Tetragonal NaLaPb2O6 from first principles

NaLaPb2O6 was modelled from NaLaTi2O6 (P4/mmm; itself made from SrTiO3 by substitution) by replacing Ti by Pb.

How was it computed?
We optimised the atoms and lattice with plane-wave PBEsol, keeping the symmetry. For comparison we relaxed it with the machine-learned potential MACE-MPA-0 and r2SCAN.

Computing times, on virtual CPUs of a shared Intel Xeon (Granite Rapids) server
Method | k-points | One run
PBEsol | 8×8×4 | 68 s on 1 CPU
r2SCAN | 8×8×4 | 45 s on 1 CPU
MACE-MPA-0 | n/a | 1.2 s on 1 CPU
One run is the wall time to compute the 10-atom cell from scratch, at fixed geometry with those k-points, plus any analysis of its bands, orbitals and charges, which differs between methods.

A machine-learned potential finds that this structure, once disturbed, distorts and gains at least 126 meV per atom.

Where are the atoms?
The crystal is tetragonal (P4/mmm). Its primitive cell in extended XYZ format, in Å:
10
Lattice="4.1586 0 0 0 4.1586 0 0 0 8.6308" pbc="T T T"
O 0 2.079 1.722
O 2.079 0 1.722
O 2.079 2.079 0
O 0 2.079 6.909
O 2.079 0 6.909
O 2.079 2.079 4.315
Na 0 0 4.315
Pb 2.079 2.079 2.185
Pb 2.079 2.079 6.446
La 0 0 0

What is known of its stability?
At 0 K, PBEsol finds it unstable, with imaginary vibration at the zone centre (down to 136i cm⁻¹).

What does the calculation predict?
Property | PBEsol | MACE-MPA-0 | r2SCAN
Formation energy (eV/atom) | −1.568 | −1.688 | −1.704
Volume per atom (Å³) | 14.93 | 15.33 | 14.92
Bulk modulus (GPa) | 119 | 120 | n/a
Shear modulus (GPa) | 48 | 50 | n/a
Debye temperature from elasticity (K) | 344 | 351 | n/a
Highest phonon at Γ (cm⁻¹) | 617 | 600 | n/a

It has no band gap in PBEsol, and the states at the Fermi level are mainly O p.